ZnAg3 (Imm2)

ZnAg3 was built from Zn (P63/mmc) by replacing 75% of the Zn by Ag in an ordered pattern.

VASP relaxed the cell in PBEsol, with PBE PAW potentials (Zn, Ag), a 450 eV cutoff, Gaussian smearing of 0.1 eV. A copy was also relaxed with the machine-learned potential PET-MAD-S 1.6.

Computing times, on virtual CPUs of a shared server
Method | k-points | One run
PBEsol (VASP) | 15×15×15 | 2.8 min on 2 CPUs
PET-MAD-S 1.6 | n/a | under 1 s on 1 CPU
One run is the wall time to compute the 4-atom cell from scratch, at fixed geometry with those k-points, plus any analysis of its bands, orbitals and charges, which differs between methods.

The plasma energy is the unscreened one, from the bands' slopes on the Fermi surface, which was sampled on a fine grid of its own, and not on the k-mesh. It is not the plasmon's energy, which is shifted by transitions between bands. Among metals that have been measured, Drude fits to optical data mostly come within 10% of such values for simple and noble metals. They are up to about 40% lower for transition metals and their compounds, and lower still for strongly correlated ones. The mean over directions is a root mean square. The product ρλ of resistivity and mean free path follows from the Fermi surface alone, which was sampled on a fine grid of its own, and not on the k-mesh. It assumes one mean free path λ for all electrons, and gives neither ρ nor λ by itself. The smaller it is, the less resistivity a thin film's or wire's surfaces add. As a guide to real films it is rough: among metals that have been measured, fits to resistivity against thickness match it for some, and are larger for most, at times tenfold. The mean over directions is a harmonic one.

The crystal is orthorhombic, Imm2 (No. 44), with a = 2.862 Å, b = 9.218 Å, c = 4.839 Å. Its sites are Ag 4d (0, 0.242, 0.678), 2a (0, 0, 0.318); Zn 2b (0, 1/2, 0.327).

Formation energy (eV/atom): PBEsol gives −0.036, PET-MAD-S 1.6 gives −0.015
Volume per atom (Å³): PBEsol gives 15.96, PET-MAD-S 1.6 gives 16.55
Drude plasma energy (mean over directions), in eV: PBEsol gives 7.72
Resistivity times mean free path, ρλ (mean over directions), in 10⁻¹⁶ Ω m²: PBEsol gives 10.34

It has no band gap in PBEsol, and the states at the Fermi level are mainly Ag d and Ag p.

At 0 K, PET-MAD-S 1.6 finds no imaginary vibration in a supercell of 64 atoms.